Relaxed structures: TiNb2Ru3

Films of TiNb2Ru3 with (11-20) faces were cut to different thicknesses. Each has the bulk's composition, and bare surfaces. Indices refer to the conventional cell of the ordered crystal (P-3m1). On the cubic axes of the simpler crystal in which Ti and Nb aren't told apart, (11-20) is of the type {110}. The in-plane lattice was held at the bulk's, and all atoms relaxed.

The (11-20) surface of TiNb2Ru3 (P-3m1), 4.4 Å film, relaxed in r2SCAN:
12
Lattice="5.4247 0 0 0 7.6654 0 0 0 15.1975" pbc="T T F"
Nb 4.493 1.284 6.496
Ti 2.712 3.833 6.517
Nb 0.932 6.381 6.496
Ru 1.813 1.28 6.67
Ru 0 3.833 6.692
Ru 3.612 6.386 6.67
Ru 0 0 8.505
Ru 3.612 2.553 8.528
Ru 1.813 5.112 8.528
Ti 2.712 0 8.68
Nb 0.932 2.549 8.701
Nb 4.493 5.117 8.701

The (11-20) surface of TiNb2Ru3 (P-3m1), 4.4 Å film, relaxed in PBEsol:
12
Lattice="5.3978 0 0 0 7.6123 0 0 0 15.1975" pbc="T T F"
Nb 4.473 1.278 6.499
Ti 2.699 3.806 6.52
Nb 0.925 6.335 6.499
Ru 1.804 1.269 6.679
Ru 0 3.806 6.697
Ru 3.594 6.343 6.679
Ru 0 0 8.501
Ru 3.594 2.537 8.519
Ru 1.804 5.075 8.519
Ti 2.699 0 8.678
Nb 0.925 2.529 8.699
Nb 4.473 5.084 8.699

The (11-20) surface of TiNb2Ru3 (P-3m1), 6.6 Å film, relaxed in r2SCAN:
18
Lattice="5.4247 0 0 0 7.6654 0 0 0 17.395" pbc="T T F"
Nb 4.501 1.295 6.44
Ti 2.712 3.833 6.402
Nb 0.924 6.371 6.44
Ru 1.826 1.263 6.657
Ru 0 3.833 6.653
Ru 3.598 6.403 6.657
Ru 0 0 8.697
Ti 2.712 0 8.697
Ru 3.622 2.537 8.697
Nb 0.938 2.559 8.697
Ru 1.803 5.128 8.697
Nb 4.487 5.107 8.697
Ru 1.826 1.263 10.738
Ru 0 3.833 10.742
Ru 3.598 6.403 10.738
Nb 4.501 1.295 10.955
Ti 2.712 3.833 10.993
Nb 0.924 6.371 10.955

The (11-20) surface of TiNb2Ru3 (P-3m1), 6.6 Å film, relaxed in PBEsol:
18
Lattice="5.3978 0 0 0 7.6123 0 0 0 17.395" pbc="T T F"
Ti 2.699 3.806 6.424
Nb 4.481 1.285 6.46
Nb 0.917 6.328 6.46
Ru 1.821 1.255 6.665
Ru 0 3.806 6.662
Ru 3.577 6.358 6.665
Ru 0 0 8.697
Ti 2.699 0 8.697
Nb 0.93 2.539 8.697
Ru 3.6 2.522 8.697
Ru 1.798 5.09 8.697
Nb 4.468 5.073 8.697
Ru 1.821 1.255 10.73
Ru 0 3.806 10.733
Ru 3.577 6.358 10.73
Nb 4.481 1.285 10.935
Nb 0.917 6.328 10.935
Ti 2.699 3.806 10.971
